Relaxed structures: TaWMo2N4

A uniaxial stress strained TaWMo2N4 along [0001]. Positive strain is tensile. The atoms and the rest of the lattice relaxed, so that the only stress is the imposed one.

TaWMo2N4 (P3m1), relaxed in PBEsol (Quantum ESPRESSO):
{"group": "P3m1", "cell": {"a": 2.846, "c": 11.453}, "sites": [["Mo", "1a", 0, 0, 0.2532], ["Mo", "1a", 0, 0, 0.4977], ["N", "1b", "1/3", "2/3", 0.1328], ["N", "1b", "1/3", "2/3", 0.3726], ["N", "1c", "2/3", "1/3", 0.6291], ["N", "1c", "2/3", "1/3", 0.8664], ["Ta", "1a", 0, 0, 0.0014], ["W", "1a", 0, 0, 0.7468]]}

TaWMo2N4 (P3m1), -0.5% uniaxial strain along [0001], relaxed in PBEsol (Quantum ESPRESSO):
{"group": "P3m1", "cell": {"a": 2.849, "c": 11.396}, "sites": [["Mo", "1a", 0, 0, 0.2532], ["Mo", "1a", 0, 0, 0.4978], ["N", "1b", "1/3", "2/3", 0.1327], ["N", "1b", "1/3", "2/3", 0.3727], ["N", "1c", "2/3", "1/3", 0.6289], ["N", "1c", "2/3", "1/3", 0.8665], ["Ta", "1a", 0, 0, 0.0014], ["W", "1a", 0, 0, 0.7468]]}

TaWMo2N4 (P3m1), -1% uniaxial strain along [0001], relaxed in PBEsol (Quantum ESPRESSO):
{"group": "P3m1", "cell": {"a": 2.853, "c": 11.339}, "sites": [["Mo", "1a", 0, 0, 0.2533], ["Mo", "1a", 0, 0, 0.4979], ["N", "1b", "1/3", "2/3", 0.1326], ["N", "1b", "1/3", "2/3", 0.3728], ["N", "1c", "2/3", "1/3", 0.6287], ["N", "1c", "2/3", "1/3", 0.8667], ["Ta", "1a", 0, 0, 0.0014], ["W", "1a", 0, 0, 0.7467]]}

TaWMo2N4 (P3m1), -1.5% uniaxial strain along [0001], relaxed in PBEsol (Quantum ESPRESSO):
{"group": "P3m1", "cell": {"a": 2.857, "c": 11.281}, "sites": [["Mo", "1a", 0, 0, 0.2533], ["Mo", "1a", 0, 0, 0.4979], ["N", "1b", "1/3", "2/3", 0.1325], ["N", "1b", "1/3", "2/3", 0.3729], ["N", "1c", "2/3", "1/3", 0.6285], ["N", "1c", "2/3", "1/3", 0.8668], ["Ta", "1a", 0, 0, 0.0014], ["W", "1a", 0, 0, 0.7467]]}

TaWMo2N4 (P3m1), -1.5% uniaxial strain along [0001], other dimensions held, relaxed in PBEsol (Quantum ESPRESSO):
{"group": "P3m1", "cell": {"a": 2.846, "c": 11.281}, "sites": [["Mo", "1a", 0, 0, 0.2533], ["Mo", "1a", 0, 0, 0.4979], ["N", "1b", "1/3", "2/3", 0.1325], ["N", "1b", "1/3", "2/3", 0.3728], ["N", "1c", "2/3", "1/3", 0.6284], ["N", "1c", "2/3", "1/3", 0.867], ["Ta", "1a", 0, 0, 0.0014], ["W", "1a", 0, 0, 0.7467]]}
